Relaxed structures: SnPtO4

In SnPtO4, every O atom was replaced by S, Se or Te. Each began in the structure of SnPtO4, and the atoms and the lattice relaxed within its symmetry.

SnPtO4 (P2/m), relaxed in LDA (GPAW):
{"group": "P2/m", "cell": {"a": 4.538, "b": 3.165, "c": 4.608, "beta": 90.44}, "sites": [["O", "2m", 0.2839, 0, 0.322], ["O", "2n", 0.2073, 0.5, 0.8391], ["Pt", "1a", 0, 0, 0], ["Sn", "1h", 0.5, 0.5, 0.5]]}

SnPtS4 (P2/m), relaxed in r2SCAN (VASP):
{"group": "P2/m", "cell": {"a": 5.444, "b": 3.744, "c": 5.962, "beta": 90.74}, "sites": [["Pt", "1a", 0, 0, 0], ["S", "2m", 0.2392, 0, 0.34], ["S", "2n", 0.241, 0.5, 0.8748], ["Sn", "1h", 0.5, 0.5, 0.5]]}

SnPtS4 (P2/m), relaxed in PBEsol (VASP):
{"group": "P2/m", "cell": {"a": 5.369, "b": 3.731, "c": 5.948, "beta": 90.6}, "sites": [["Pt", "1a", 0, 0, 0], ["S", "2m", 0.2318, 0, 0.3419], ["S", "2n", 0.2467, 0.5, 0.8814], ["Sn", "1h", 0.5, 0.5, 0.5]]}

SnPtS4 (P2/m), relaxed in LDA (GPAW):
{"group": "P2/m", "cell": {"a": 5.265, "b": 3.704, "c": 5.971, "beta": 90.13}, "sites": [["Pt", "1a", 0, 0, 0], ["S", "2m", 0.2331, 0, 0.3388], ["S", "2n", 0.2495, 0.5, 0.8797], ["Sn", "1h", 0.5, 0.5, 0.5]]}

SnPtSe4 (P2/m), unstable to distortion according to a learned potential, relaxed in r2SCAN (VASP):
{"group": "P2/m", "cell": {"a": 6.1, "b": 3.91, "c": 6.155, "beta": 90.61}, "sites": [["Pt", "1a", 0, 0, 0], ["Se", "2m", 0.3757, 0, 0.841], ["Se", "2n", 0.0827, 0.5, 0.2517], ["Sn", "1h", 0.5, 0.5, 0.5]]}

SnPtSe4 (P2/m), unstable to distortion according to a learned potential, relaxed in PBEsol (VASP):
{"group": "P2/m", "cell": {"a": 6.038, "b": 3.894, "c": 6.06, "beta": 90.5}, "sites": [["Pt", "1a", 0, 0, 0], ["Se", "2m", 0.378, 0, 0.1623], ["Se", "2n", 0.0779, 0.5, 0.744], ["Sn", "1h", 0.5, 0.5, 0.5]]}

SnPtSe4 (P2/m), unstable to distortion according to a learned potential, relaxed in LDA (GPAW):
{"group": "P2/m", "cell": {"a": 5.987, "b": 3.855, "c": 5.997, "beta": 90.7}, "sites": [["Pt", "1a", 0, 0, 0], ["Se", "2m", 0.3784, 0, 0.1649], ["Se", "2n", 0.0804, 0.5, 0.7423], ["Sn", "1h", 0.5, 0.5, 0.5]]}

SnPtTe4 (P2/m), unstable to distortion according to a learned potential, relaxed in r2SCAN (VASP):
{"group": "P2/m", "cell": {"a": 5.246, "b": 4.097, "c": 8.041, "beta": 94.93}, "sites": [["Pt", "1a", 0, 0, 0], ["Sn", "1h", 0.5, 0.5, 0.5], ["Te", "2m", 0.1655, 0, 0.6774], ["Te", "2n", 0.2966, 0.5, 0.1183]]}

SnPtTe4 (P2/m), unstable to distortion according to a learned potential, relaxed in PBEsol (VASP):
{"group": "P2/m", "cell": {"a": 5.03, "b": 4.048, "c": 8.102, "beta": 95.75}, "sites": [["Pt", "1a", 0, 0, 0], ["Sn", "1h", 0.5, 0.5, 0.5], ["Te", "2m", 0.1591, 0, 0.6832], ["Te", "2n", 0.3053, 0.5, 0.1225]]}

SnPtTe4 (P2/m), unstable to distortion according to a learned potential, relaxed in LDA (GPAW):
{"group": "P2/m", "cell": {"a": 5.005, "b": 4.015, "c": 8.0, "beta": 95.79}, "sites": [["Pt", "1a", 0, 0, 0], ["Sn", "1h", 0.5, 0.5, 0.5], ["Te", "2m", 0.1648, 0, 0.6838], ["Te", "2n", 0.3048, 0.5, 0.1233]]}
